Relaxed structures: LaSnSe

One point defect at a time was put into LaSnSe: Sn-on-Se antisite; Se-on-Sn antisite; Sn interstitial. The perfect cell has 30 atoms. Its lattice was held, and the atoms relaxed.

A neutral Sn-on-Se antisite in LaSnSe (I4/mmm), 30-atom cell, relaxed in r2SCAN:
{"group": "I4", "cell": {"a": 9.434, "c": 19.318}, "sites": [["La", "2a", 0, 0, 0.4457], ["La", "2a", 0, 0, 0.7327], ["La", "8c", 0.0992, 0.3029, 0.2487], ["La", "8c", 0.1058, 0.3154, 0.9458], ["Se", "2a", 0, 0, 0.2841], ["Se", "8c", 0.099, 0.2913, 0.7855], ["Se", "8c", 0.1052, 0.3007, 0.4084], ["Sn", "2a", 0, 0, 0.0008], ["Sn", "4b", 0, 0.5, 0.0931], ["Sn", "8c", 0.0966, 0.7969, 0.5912], ["Sn", "8c", 0.1067, 0.7918, 0.108]]}

A neutral Sn-on-Se antisite in LaSnSe (I4/mmm), 30-atom cell, relaxed in PBEsol:
{"group": "I4", "cell": {"a": 9.338, "c": 18.845}, "sites": [["La", "2a", 0, 0, 0.4444], ["La", "2a", 0, 0, 0.7362], ["La", "8c", 0.0986, 0.3031, 0.2492], ["La", "8c", 0.1051, 0.3152, 0.9454], ["Se", "2a", 0, 0, 0.2816], ["Se", "8c", 0.0998, 0.2921, 0.7842], ["Se", "8c", 0.1055, 0.3002, 0.41], ["Sn", "2a", 0, 0, 0.9971], ["Sn", "4b", 0, 0.5, 0.0935], ["Sn", "8c", 0.0951, 0.7977, 0.5918], ["Sn", "8c", 0.107, 0.7926, 0.1078]]}

A neutral Se-on-Sn antisite in LaSnSe (I4/mmm), 30-atom cell, relaxed in r2SCAN:
{"group": "C2/m", "cell": {"a": 13.341, "b": 19.318, "c": 9.434, "beta": 135.0}, "sites": [["La", "4h", 0, 0.1519, 0.5], ["La", "8j", 0.0987, 0.3475, 0.8982], ["La", "8j", 0.1986, 0.1492, 0.2989], ["Se", "2a", 0, 0, 0], ["Se", "4h", 0, 0.3126, 0.5], ["Se", "8j", 0.1002, 0.1857, 0.9017], ["Se", "8j", 0.2004, 0.311, 0.3007], ["Sn", "2b", 0, 0.5, 0], ["Sn", "4i", 0.1001, 0, 0.4036], ["Sn", "4i", 0.1031, 0.5, 0.4033], ["Sn", "4i", 0.1976, 0.5, 0.7988], ["Sn", "4i", 0.2014, 0, 0.8056]]}

A neutral Se-on-Sn antisite in LaSnSe (I4/mmm), 30-atom cell, relaxed in PBEsol:
{"group": "C2/m", "cell": {"a": 13.205, "b": 18.845, "c": 9.338, "beta": 135.0}, "sites": [["La", "4h", 0, 0.1529, 0.5], ["La", "8j", 0.0987, 0.3468, 0.8984], ["La", "8j", 0.1983, 0.1502, 0.2981], ["Se", "2a", 0, 0, 0], ["Se", "4h", 0, 0.3147, 0.5], ["Se", "8j", 0.1003, 0.184, 0.9014], ["Se", "8j", 0.2006, 0.3128, 0.3011], ["Sn", "2b", 0, 0.5, 0], ["Sn", "4i", 0.0993, 0, 0.4004], ["Sn", "4i", 0.1023, 0.5, 0.4027], ["Sn", "4i", 0.1998, 0.5, 0.8009], ["Sn", "4i", 0.2011, 0, 0.8036]]}

A neutral Sn interstitial in LaSnSe (I4/mmm), 30-atom cell, relaxed in r2SCAN:
{"group": "I4", "cell": {"a": 9.434, "c": 19.318}, "sites": [["La", "2a", 0, 0, 0.0682], ["La", "2a", 0, 0, 0.3542], ["La", "8c", 0.1022, 0.3005, 0.5483], ["La", "8c", 0.1044, 0.3055, 0.8588], ["Se", "2a", 0, 0, 0.5152], ["Se", "2a", 0, 0, 0.902], ["Se", "8c", 0.0983, 0.2981, 0.0182], ["Se", "8c", 0.1023, 0.3013, 0.3912], ["Sn", "2a", 0, 0, 0.7636], ["Sn", "4b", 0, 0.5, 0.224], ["Sn", "8c", 0.0947, 0.7958, 0.2106], ["Sn", "8c", 0.1143, 0.7672, 0.6814]]}

A neutral Sn interstitial in LaSnSe (I4/mmm), 30-atom cell, relaxed in PBEsol:
{"group": "I4", "cell": {"a": 9.338, "c": 18.845}, "sites": [["La", "2a", 0, 0, 0.0684], ["La", "2a", 0, 0, 0.3558], ["La", "8c", 0.1016, 0.302, 0.5471], ["La", "8c", 0.104, 0.3033, 0.8591], ["Se", "2a", 0, 0, 0.5174], ["Se", "2a", 0, 0, 0.9067], ["Se", "8c", 0.0992, 0.2976, 0.0197], ["Se", "8c", 0.1015, 0.3019, 0.3889], ["Sn", "2a", 0, 0, 0.7664], ["Sn", "4b", 0, 0.5, 0.2231], ["Sn", "8c", 0.0939, 0.7956, 0.211], ["Sn", "8c", 0.1141, 0.7699, 0.6803]]}
